Relaxed structures: CsBrF2

Hydrostatic pressure was applied to CsBrF2. The atoms and the lattice relaxed at each pressure.

CsBrF2 (Pnnm), relaxed in r2SCAN+D4 (our DFT code):
{"group": "Pnnm", "cell": {"a": 5.781, "b": 7.666, "c": 4.921}, "sites": [["Br", "2c", 0, 0.5, 0], ["Cs", "2a", 0, 0, 0], ["F", "4g", 0.2306, 0.8421, 0.5]]}

CsBrF2 (Pnnm), relaxed in PBEsol+D3 (SIESTA) (doubtful: it relaxed to a cell whose proportions differ from the given one's by over 8%):
{"group": "Pnnm", "cell": {"a": 6.034, "b": 7.583, "c": 4.656}, "sites": [["Br", "2c", 0, 0.5, 0], ["Cs", "2a", 0, 0, 0], ["F", "4g", 0.2384, 0.8386, 0.5]]}

CsBrF2 (Pnnm), at 2 GPa, relaxed in r2SCAN (our DFT code):
{"group": "Pnnm", "cell": {"a": 4.919, "b": 7.378, "c": 5.237}, "sites": [["Br", "2c", 0, 0.5, 0], ["Cs", "2a", 0, 0, 0], ["F", "4g", 0.1832, 0.8372, 0.5]]}

CsBrF2 (Pnnm), at 2 GPa, relaxed in PBEsol (our DFT code):
{"group": "Pnnm", "cell": {"a": 5.019, "b": 7.366, "c": 5.07}, "sites": [["Br", "2c", 0, 0.5, 0], ["Cs", "2a", 0, 0, 0], ["F", "4g", 0.1923, 0.8352, 0.5]]}

CsBrF2 (Pnnm), at 2 GPa, relaxed in r2SCAN+D4 (our DFT code):
{"group": "Pnnm", "cell": {"a": 4.847, "b": 7.34, "c": 5.254}, "sites": [["Br", "2c", 0, 0.5, 0], ["Cs", "2a", 0, 0, 0], ["F", "4g", 0.1784, 0.8365, 0.5]]}

CsBrF2 (Pnnm), at 2 GPa, relaxed in PBEsol+D3 (SIESTA):
{"group": "Pnnm", "cell": {"a": 4.684, "b": 7.261, "c": 5.274}, "sites": [["Br", "2c", 0, 0.5, 0], ["Cs", "2a", 0, 0, 0], ["F", "4g", 0.1636, 0.8323, 0.5]]}

CsBrF2 (Pnnm), at 4 GPa, relaxed in r2SCAN (our DFT code):
{"group": "Pnnm", "cell": {"a": 4.592, "b": 7.182, "c": 5.291}, "sites": [["Br", "2c", 0, 0.5, 0], ["Cs", "2a", 0, 0, 0], ["F", "4g", 0.1601, 0.8338, 0.5]]}

CsBrF2 (Pnnm), at 4 GPa, relaxed in PBEsol (our DFT code):
{"group": "Pnnm", "cell": {"a": 4.589, "b": 7.141, "c": 5.19}, "sites": [["Br", "2c", 0, 0.5, 0], ["Cs", "2a", 0, 0, 0], ["F", "4g", 0.1619, 0.8319, 0.5]]}

CsBrF2 (Pnnm), at 4 GPa, relaxed in r2SCAN+D4 (our DFT code):
{"group": "Pnnm", "cell": {"a": 4.567, "b": 7.156, "c": 5.283}, "sites": [["Br", "2c", 0, 0.5, 0], ["Cs", "2a", 0, 0, 0], ["F", "4g", 0.1582, 0.8333, 0.5]]}

CsBrF2 (Pnnm), at 4 GPa, relaxed in PBEsol+D3 (SIESTA):
{"group": "Pnnm", "cell": {"a": 4.449, "b": 7.076, "c": 5.273}, "sites": [["Br", "2c", 0, 0.5, 0], ["Cs", "2a", 0, 0, 0], ["F", "4g", 0.145, 0.8292, 0.5]]}

CsBrF2 (Pnnm), at 6 GPa, relaxed in r2SCAN (our DFT code):
{"group": "Pnnm", "cell": {"a": 4.445, "b": 7.051, "c": 5.268}, "sites": [["Br", "2c", 0, 0.5, 0], ["Cs", "2a", 0, 0, 0], ["F", "4g", 0.1486, 0.8315, 0.5]]}

CsBrF2 (Pnnm), at 6 GPa, relaxed in PBEsol (our DFT code):
{"group": "Pnnm", "cell": {"a": 4.423, "b": 6.999, "c": 5.181}, "sites": [["Br", "2c", 0, 0.5, 0], ["Cs", "2a", 0, 0, 0], ["F", "4g", 0.1484, 0.8297, 0.5]]}

CsBrF2 (Pnnm), at 6 GPa, relaxed in r2SCAN+D4 (our DFT code):
{"group": "Pnnm", "cell": {"a": 4.431, "b": 7.03, "c": 5.254}, "sites": [["Br", "2c", 0, 0.5, 0], ["Cs", "2a", 0, 0, 0], ["F", "4g", 0.1475, 0.8311, 0.5]]}

CsBrF2 (Pnnm), at 6 GPa, relaxed in PBEsol+D3 (SIESTA):
{"group": "Pnnm", "cell": {"a": 4.338, "b": 6.948, "c": 5.226}, "sites": [["Br", "2c", 0, 0.5, 0], ["Cs", "2a", 0, 0, 0], ["F", "4g", 0.1353, 0.8271, 0.5]]}

CsBrF2 (Pnnm), at 8 GPa, relaxed in r2SCAN (our DFT code):
{"group": "Pnnm", "cell": {"a": 4.35, "b": 6.951, "c": 5.23}, "sites": [["Br", "2c", 0, 0.5, 0], ["Cs", "2a", 0, 0, 0], ["F", "4g", 0.1409, 0.8297, 0.5]]}

CsBrF2 (Pnnm), at 8 GPa, relaxed in PBEsol (our DFT code):
{"group": "Pnnm", "cell": {"a": 4.325, "b": 6.896, "c": 5.146}, "sites": [["Br", "2c", 0, 0.5, 0], ["Cs", "2a", 0, 0, 0], ["F", "4g", 0.14, 0.8278, 0.5]]}

CsBrF2 (Pnnm), at 8 GPa, relaxed in r2SCAN+D4 (our DFT code):
{"group": "Pnnm", "cell": {"a": 4.344, "b": 6.93, "c": 5.216}, "sites": [["Br", "2c", 0, 0.5, 0], ["Cs", "2a", 0, 0, 0], ["F", "4g", 0.1401, 0.8293, 0.5]]}

CsBrF2 (Pnnm), at 8 GPa, relaxed in PBEsol+D3 (SIESTA):
{"group": "Pnnm", "cell": {"a": 4.261, "b": 6.851, "c": 5.18}, "sites": [["Br", "2c", 0, 0.5, 0], ["Cs", "2a", 0, 0, 0], ["F", "4g", 0.1285, 0.8254, 0.5]]}
